Relaxed structures: Cd5STe4

In Cd5STe4, one Te atom in 12 (site 1 of 4) was replaced by P or Bi. All runs used one cell of 30 atoms, in which the atoms and the lattice relaxed.

P substituting for Te (site 1 of 4) in Cd5STe4 (Cm), 1 in 12, relaxed in r2SCAN (VASP):
30
Lattice="-0.0018 7.7851 0.0051 6.7412 -3.8941 0.0051 -2.2674 -1.3091 -18.5515" pbc="T T T"
Te 4.479 -2.605 -17.801
Te 2.225 1.278 -17.808
Te -0.028 5.181 -17.808
Cd 4.476 -2.607 -14.989
Cd 2.228 1.286 -14.999
Cd -0.02 5.179 -14.999
Te -0.018 -0.014 -13.92
Te 4.473 -0.01 -13.915
Te 2.222 3.878 -13.916
Cd -0.018 -0.004 -11.079
Cd 4.481 -0.015 -11.074
Cd 2.239 3.888 -11.074
Te 2.233 -1.308 -10.023
Te -0.018 2.585 -10.023
Te 4.477 2.586 -10.018
Cd 2.466 -1.43 -7.139
Cd -0.228 2.464 -7.138
Cd 4.488 2.85 -7.134
Te 2.238 1.292 -6.338
Te -0.009 5.185 -6.338
P 4.485 -2.601 -6.242
Cd 4.496 -2.595 -3.715
Cd 2.247 1.297 -3.51
Cd 0 5.191 -3.51
S 0.001 -0.001 -2.877
S 4.493 0.001 -2.872
S 2.243 3.89 -2.872
Cd -0.008 0.009 -0.362
Cd 4.497 -0.013 -0.357
Cd 2.256 3.898 -0.358

P substituting for Te (site 1 of 4) in Cd5STe4 (Cm), 1 in 12, relaxed in PBE (VASP):
30
Lattice="-0.0016 7.859 0.005 6.8053 -3.9309 0.005 -2.288 -1.321 -18.7066" pbc="T T T"
Te 2.247 1.292 -17.955
Te -0.027 5.23 -17.955
Te 4.522 -2.629 -17.949
Cd 4.521 -2.63 -15.11
Cd 2.251 1.3 -15.12
Cd -0.018 5.23 -15.12
Te -0.016 -0.013 -14.037
Te 4.518 -0.008 -14.032
Te 2.246 3.917 -14.032
Cd -0.015 -0.001 -11.168
Cd 4.528 -0.013 -11.163
Cd 2.266 3.928 -11.163
Te 2.258 -1.318 -10.109
Te -0.013 2.612 -10.108
Te 4.524 2.613 -10.104
Cd 2.488 -1.444 -7.2
Cd -0.23 2.487 -7.198
Cd 4.53 2.876 -7.195
Te 2.26 1.304 -6.395
Te -0.01 5.235 -6.395
P 4.528 -2.626 -6.303
Cd 4.535 -2.622 -3.756
Cd 2.263 1.307 -3.546
Cd -0.006 5.237 -3.546
S 0 -0.004 -2.898
S 4.532 0.001 -2.893
S 2.259 3.924 -2.894
Cd -0.008 0.008 -0.364
Cd 4.539 -0.012 -0.359
Cd 2.277 3.935 -0.361

Bi substituting for Te (site 1 of 4) in Cd5STe4 (Cm), 1 in 12, spin-polarized, relaxed in r2SCAN (VASP):
30
Lattice="-0.0032 7.8559 0.0021 6.8018 -3.9307 0.0021 -2.2746 -1.3132 -18.7102" pbc="T T T"
Te 4.514 -2.632 -17.947
Te 2.258 1.318 -17.936
Te 0.002 5.225 -17.936
Cd 4.522 -2.628 -15.128
Cd 2.258 1.308 -15.114
Cd -0.007 5.23 -15.114
Te -0.014 -0.004 -14.093
Te 4.523 -0.012 -14.091
Te 2.258 3.923 -14.077
Cd -0.023 0.003 -11.27
Cd 4.524 -0.023 -11.268
Cd 2.277 3.934 -11.253
Te 2.244 -1.303 -10.227
Te 0.003 2.621 -10.235
Te 4.527 2.593 -10.225
Cd 2.274 -1.306 -7.4
Cd -0.009 2.614 -7.412
Cd 4.539 2.621 -7.398
Bi 4.528 -2.624 -6.272
Te 2.26 1.314 -6.322
Te 0 5.229 -6.322
Cd 4.538 -2.618 -3.438
Cd 2.266 1.309 -3.437
Cd -0.002 5.236 -3.437
S 0.034 -0.021 -2.807
S 4.532 0.038 -2.805
S 2.233 3.908 -2.806
Cd 0.019 -0.012 -0.265
Cd 4.533 0.02 -0.263
Cd 2.253 3.92 -0.264

Bi substituting for Te (site 1 of 4) in Cd5STe4 (Cm), 1 in 12, spin-polarized, relaxed in PBE (VASP):
30
Lattice="-0.0023 7.935 0.0026 6.8708 -3.9695 0.0026 -2.3002 -1.328 -18.8664" pbc="T T T"
Te 4.558 -2.659 -18.093
Te 2.28 1.332 -18.082
Te 0.002 5.277 -18.082
Cd 4.568 -2.653 -15.251
Cd 2.281 1.321 -15.236
Cd -0.006 5.283 -15.236
Te -0.013 -0.003 -14.212
Te 4.57 -0.011 -14.209
Te 2.282 3.963 -14.195
Cd -0.022 0.004 -11.364
Cd 4.572 -0.023 -11.362
Cd 2.299 3.973 -11.345
Te 2.267 -1.316 -10.318
Te 0.003 2.647 -10.32
Te 4.574 2.62 -10.315
Cd 2.283 -1.318 -7.465
Cd -0.002 2.644 -7.47
Cd 4.58 2.635 -7.462
Te 2.281 1.323 -6.374
Te -0.004 5.282 -6.374
Bi 4.57 -2.653 -6.342
Cd 4.581 -2.646 -3.481
Cd 2.287 1.321 -3.463
Cd -0.003 5.289 -3.463
S 0.037 -0.023 -2.825
S 4.578 0.043 -2.822
S 2.251 3.945 -2.823
Cd 0.02 -0.012 -0.262
Cd 4.579 0.022 -0.26
Cd 2.276 3.959 -0.261
